Relaxed structures: MnFePt6Ni

In MnFePt6Ni, every Fe atom was replaced by V, Co or Re. Each began in the structure of MnFePt6Ni, and the atoms and the lattice relaxed within its symmetry.

MnVPt6Ni (Fmm2), spin-polarized, relaxed in r2SCAN (doubtful):
{"group": "Fmm2", "cell": {"a": 3.873, "b": 11.485, "c": 11.644}, "sites": [["Mn", "4a", 0, 0, 0.3378], ["Ni", "4a", 0, 0, 0.0011], ["Pt", "8c", 0, 0.1551, 0.167], ["Pt", "8c", 0, 0.1577, 0.8323], ["Pt", "8c", 0, 0.1592, 0.5012], ["V", "4a", 0, 0, 0.6602]]}

MnCoPt6Ni (Fmm2), spin-polarized, relaxed in r2SCAN:
{"group": "Fmm2", "cell": {"a": 3.858, "b": 11.484, "c": 11.595}, "sites": [["Co", "4a", 0, 0, 0.6648], ["Mn", "4a", 0, 0, 0.3335], ["Ni", "4a", 0, 0, 0.0015], ["Pt", "8c", 0, 0.1583, 0.5008], ["Pt", "8c", 0, 0.1584, 0.1661], ["Pt", "8c", 0, 0.1591, 0.8332]]}

MnRePt6Ni (Fmm2), spin-polarized, relaxed in r2SCAN (doubtful):
{"group": "Fmm2", "cell": {"a": 3.89, "b": 11.599, "c": 11.622}, "sites": [["Mn", "4a", 0, 0, 0.3327], ["Ni", "4a", 0, 0, 0.0019], ["Pt", "8c", 0, 0.157, 0.1663], ["Pt", "8c", 0, 0.1585, 0.8337], ["Pt", "8c", 0, 0.1588, 0.5001], ["Re", "4a", 0, 0, 0.6652]]}
